Relaxed structures: GaAl5PAs5

One point defect at a time was put into GaAl5PAs5: P-on-Al antisite (site 2 of 5); Al vacancy (site 5 of 5). The perfect cell has 36 atoms. Its lattice was held, and the atoms relaxed.

A neutral P-on-Al antisite (site 2 of 5) in GaAl5PAs5 (P3m1), 36-atom cell, relaxed in PBE (VASP):
{"group": "P31m", "cell": {"a": 6.483, "c": 18.228}, "sites": [["Al", "1a", 0, 0, 0.1727], ["Al", "1a", 0, 0, 0.3341], ["Al", "1a", 0, 0, 0.6743], ["Al", "1a", 0, 0, 0.8568], ["Al", "2b", "1/3", "2/3", 0.1657], ["Al", "2b", "1/3", "2/3", 0.3317], ["Al", "2b", "1/3", "2/3", 0.6731], ["Al", "2b", "1/3", "2/3", 0.8335], ["Al", "2b", "1/3", "2/3", 0.9872], ["As", "3c", 0, 0.3256, 0.7523], ["As", "3c", 0, 0.3339, 0.411], ["As", "3c", 0, 0.3404, 0.0766], ["As", "3c", 0, 0.664, 0.245], ["As", "3c", 0, 0.6657, 0.5877], ["Ga", "1a", 0, 0, 0.5032], ["Ga", "2b", "1/3", "2/3", 0.502], ["P", "1a", 0, 0, 0.0219], ["P", "3c", 0, 0.6543, 0.9109]]}

A neutral Al vacancy (site 5 of 5) in GaAl5PAs5 (P3m1), 36-atom cell, relaxed in PBE (VASP):
{"group": "P31m", "cell": {"a": 6.483, "c": 18.228}, "sites": [["Al", "1a", 0, 0, 0.1695], ["Al", "1a", 0, 0, 0.6687], ["Al", "1a", 0, 0, 0.8434], ["Al", "1a", 0, 0, 0.9975], ["Al", "2b", "1/3", "2/3", 0.1596], ["Al", "2b", "1/3", "2/3", 0.3243], ["Al", "2b", "1/3", "2/3", 0.6812], ["Al", "2b", "1/3", "2/3", 0.8428], ["Al", "2b", "1/3", "2/3", 0.998], ["As", "3c", 0, 0.3252, 0.7617], ["As", "3c", 0, 0.3269, 0.0786], ["As", "3c", 0, 0.3723, 0.4147], ["As", "3c", 0, 0.6621, 0.5975], ["As", "3c", 0, 0.6659, 0.2427], ["Ga", "1a", 0, 0, 0.4135], ["Ga", "2b", "1/3", "2/3", 0.5105], ["P", "3c", 0, 0.663, 0.9202]]}
